Relaxed structures: CrRh2Co

Films of CrRh2Co with (100) faces were cut to different thicknesses. Each has the bulk's composition, and bare surfaces. Indices refer to the conventional cell of the ordered crystal (I4/mmm). On the tetragonal axes of the simpler crystal in which Cr and Co aren't told apart, (100) is of the type {110}. The in-plane lattice was held at the bulk's, and all atoms relaxed.

The (100) surface of CrRh2Co (I4/mmm), 3.7 Å film, spin-polarized, relaxed in r2SCAN:
8
Lattice="7.2234 0 0 0 3.7913 0 0 0 14.8537" pbc="T T F"
Cr 3.612 1.896 6.271
Rh 1.606 0 6.562
Rh 5.617 0 6.562
Co 0 1.896 6.671
Co 3.612 0 8.183
Rh 2.005 1.896 8.292
Rh 5.218 1.896 8.292
Cr 0 0 8.582

The (100) surface of CrRh2Co (I4/mmm), 3.7 Å film, spin-polarized, relaxed in PBEsol (doubtful):
8
Lattice="7.1347 0 0 0 3.7075 0 0 0 14.8537" pbc="T T F"
Rh 1.606 0 6.515
Rh 5.529 0 6.515
Cr 3.567 1.854 6.459
Co 0 1.854 6.856
Co 3.567 0 7.998
Rh 1.961 1.854 8.339
Rh 5.173 1.854 8.339
Cr 0 0 8.395

The (100) surface of CrRh2Co (I4/mmm), 5.6 Å film, spin-polarized, relaxed in PBEsol (doubtful):
12
Lattice="7.1347 0 0 0 3.7075 0 0 0 16.7075" pbc="T T F"
Rh 1.727 0 6.525
Rh 5.407 0 6.525
Co 0 1.854 6.604
Cr 3.567 1.854 6.613
Cr 0 0 8.354
Co 3.567 0 8.354
Rh 1.769 1.854 8.354
Rh 5.366 1.854 8.354
Co 0 1.854 10.103
Cr 3.567 1.854 10.095
Rh 1.727 0 10.183
Rh 5.407 0 10.183

The (100) surface of CrRh2Co (I4/mmm), 7.4 Å film, spin-polarized, relaxed in r2SCAN:
16
Lattice="7.2234 0 0 0 3.7913 0 0 0 18.5612" pbc="T T F"
Rh 1.714 0 6.449
Rh 5.51 0 6.449
Cr 3.612 1.896 6.43
Co 0 1.896 6.476
Co 3.612 0 8.3
Rh 1.795 1.896 8.308
Rh 5.428 1.896 8.308
Cr 0 0 8.383
Cr 3.612 1.896 10.178
Rh 1.816 0 10.253
Rh 5.407 0 10.253
Co 0 1.896 10.261
Cr 0 0 12.131
Co 3.612 0 12.085
Rh 1.898 1.896 12.112
Rh 5.325 1.896 12.112

The (100) surface of CrRh2Co (I4/mmm), 7.4 Å film, spin-polarized, relaxed in PBEsol (doubtful):
16
Lattice="7.1347 0 0 0 3.7075 0 0 0 18.5612" pbc="T T F"
Rh 1.756 0 6.506
Rh 5.379 0 6.506
Co 0 1.854 6.655
Cr 3.567 1.854 6.655
Cr 0 0 8.247
Co 3.567 0 8.251
Rh 1.798 1.854 8.366
Rh 5.337 1.854 8.366
Rh 1.77 0 10.195
Rh 5.365 0 10.195
Co 0 1.854 10.31
Cr 3.567 1.854 10.314
Cr 0 0 11.906
Co 3.567 0 11.906
Rh 1.811 1.854 12.055
Rh 5.323 1.854 12.055
